Relaxed structures: Co2AuSi4

In Co2AuSi4, one Au atom in 4 was replaced by Li, Ag or Cd. All runs used one cell of 28 atoms, in which the atoms and the lattice relaxed.

Co2AuSi4 (R-3m), relaxed in r2SCAN:
{"group": "R-3m", "cell": {"a": 3.677, "c": 24.712}, "sites": [["Au", "3a", 0, 0, 0], ["Co", "6c", 0, 0, 0.1032], ["Si", "6c", 0, 0, 0.1959], ["Si", "6c", 0, 0, 0.4025]]}

Co2AuSi4 (R-3m), relaxed in PBEsol:
{"group": "R-3m", "cell": {"a": 3.66, "c": 24.676}, "sites": [["Au", "3a", 0, 0, 0], ["Co", "6c", 0, 0, 0.1029], ["Si", "6c", 0, 0, 0.1959], ["Si", "6c", 0, 0, 0.4006]]}

Co2AuSi4 (R-3m), relaxed in r2SCAN+SOC:
{"group": "R-3m", "cell": {"a": 3.671, "c": 24.682}, "sites": [["Au", "3a", 0, 0, 0], ["Co", "6c", 0, 0, 0.103], ["Si", "6c", 0, 0, 0.1958], ["Si", "6c", 0, 0, 0.4015]]}

Li substituting for Au in Co2AuSi4 (R-3m), 1 in 4, relaxed in r2SCAN:
{"group": "R-3m", "cell": {"a": 7.388, "c": 24.66}, "sites": [["Au", "9e", 0, 0.5, 0], ["Co", "6c", 0, 0, 0.101], ["Co", "18h", 0, 0.5, 0.8962], ["Li", "3a", 0, 0, 0], ["Si", "6c", 0, 0, 0.1955], ["Si", "6c", 0, 0, 0.4037], ["Si", "18h", 0.0001, 0.5, 0.8035], ["Si", "18h", 0.0023, 0.5012, 0.4059]]}

Li substituting for Au in Co2AuSi4 (R-3m), 1 in 4, relaxed in PBEsol:
{"group": "R-3m", "cell": {"a": 7.351, "c": 24.603}, "sites": [["Au", "9e", 0, 0.5, 0], ["Co", "6c", 0, 0, 0.1006], ["Co", "18h", 0.0003, 0.5001, 0.1035], ["Li", "3a", 0, 0, 0], ["Si", "6c", 0, 0, 0.1956], ["Si", "6c", 0, 0, 0.4014], ["Si", "18h", 0.0004, 0.5002, 0.8034], ["Si", "18h", 0.0027, 0.5013, 0.4035]]}

Li substituting for Au in Co2AuSi4 (R-3m), 1 in 4, relaxed in r2SCAN+SOC:
{"group": "R-3m", "cell": {"a": 7.383, "c": 24.617}, "sites": [["Au", "9e", 0, 0.5, 0], ["Co", "6c", 0, 0, 0.1009], ["Co", "18h", 0.0001, 0.5, 0.1037], ["Li", "3a", 0, 0, 0], ["Si", "6c", 0, 0, 0.1956], ["Si", "6c", 0, 0, 0.4032], ["Si", "18h", 0.0001, 0.5, 0.8034], ["Si", "18h", 0.0025, 0.5013, 0.4055]]}

Ag substituting for Au in Co2AuSi4 (R-3m), 1 in 4, relaxed in r2SCAN:
{"group": "R-3m", "cell": {"a": 7.38, "c": 24.731}, "sites": [["Ag", "3a", 0, 0, 0], ["Au", "9e", 0, 0.5, 0], ["Co", "6c", 0, 0, 0.1032], ["Co", "18h", 0.0006, 0.5003, 0.1033], ["Si", "6c", 0, 0, 0.1962], ["Si", "6c", 0, 0, 0.4036], ["Si", "18h", 0.0004, 0.5002, 0.1961], ["Si", "18h", 0.0012, 0.5006, 0.4055]]}

Ag substituting for Au in Co2AuSi4 (R-3m), 1 in 4, relaxed in PBEsol:
{"group": "R-3m", "cell": {"a": 7.33, "c": 24.697}, "sites": [["Ag", "3a", 0, 0, 0], ["Au", "9e", 0, 0.5, 0], ["Co", "6c", 0, 0, 0.1029], ["Co", "18h", 0.0008, 0.5004, 0.103], ["Si", "6c", 0, 0, 0.1961], ["Si", "6c", 0, 0, 0.4005], ["Si", "18h", 0.0001, 0.5, 0.1959], ["Si", "18h", 0.0012, 0.5006, 0.402]]}

Ag substituting for Au in Co2AuSi4 (R-3m), 1 in 4, relaxed in r2SCAN+SOC:
{"group": "R-3m", "cell": {"a": 7.374, "c": 24.7}, "sites": [["Ag", "3a", 0, 0, 0], ["Au", "9e", 0, 0.5, 0], ["Co", "6c", 0, 0, 0.1032], ["Co", "18h", 0.0008, 0.5004, 0.1032], ["Si", "6c", 0, 0, 0.1962], ["Si", "6c", 0, 0, 0.4028], ["Si", "18h", 0.0004, 0.5002, 0.1961], ["Si", "18h", 0.0014, 0.5007, 0.4049]]}

Cd substituting for Au in Co2AuSi4 (R-3m), 1 in 4, relaxed in r2SCAN:
{"group": "R-3m", "cell": {"a": 7.408, "c": 24.718}, "sites": [["Au", "9e", 0, 0.5, 0], ["Cd", "3a", 0, 0, 0], ["Co", "6c", 0, 0, 0.1021], ["Co", "18h", 0.0007, 0.5004, 0.1039], ["Si", "6c", 0, 0, 0.1955], ["Si", "6c", 0, 0, 0.403], ["Si", "18h", 0.0005, 0.5003, 0.1964], ["Si", "18h", 0.0065, 0.5032, 0.4069]]}

Cd substituting for Au in Co2AuSi4 (R-3m), 1 in 4, relaxed in PBEsol:
{"group": "R-3m", "cell": {"a": 7.375, "c": 24.655}, "sites": [["Au", "9e", 0, 0.5, 0], ["Cd", "3a", 0, 0, 0], ["Co", "6c", 0, 0, 0.1018], ["Co", "18h", 0.001, 0.5005, 0.1036], ["Si", "6c", 0, 0, 0.1956], ["Si", "6c", 0, 0, 0.401], ["Si", "18h", 0.0002, 0.5001, 0.1965], ["Si", "18h", 0.0069, 0.5035, 0.4048]]}

Cd substituting for Au in Co2AuSi4 (R-3m), 1 in 4, relaxed in r2SCAN+SOC:
{"group": "R-3m", "cell": {"a": 7.404, "c": 24.685}, "sites": [["Au", "9e", 0, 0.5, 0], ["Cd", "3a", 0, 0, 0], ["Co", "6c", 0, 0, 0.1021], ["Co", "18h", 0.0009, 0.5004, 0.1038], ["Si", "6c", 0, 0, 0.1956], ["Si", "6c", 0, 0, 0.4023], ["Si", "18h", 0.0006, 0.5003, 0.1964], ["Si", "18h", 0.0067, 0.5034, 0.4066]]}
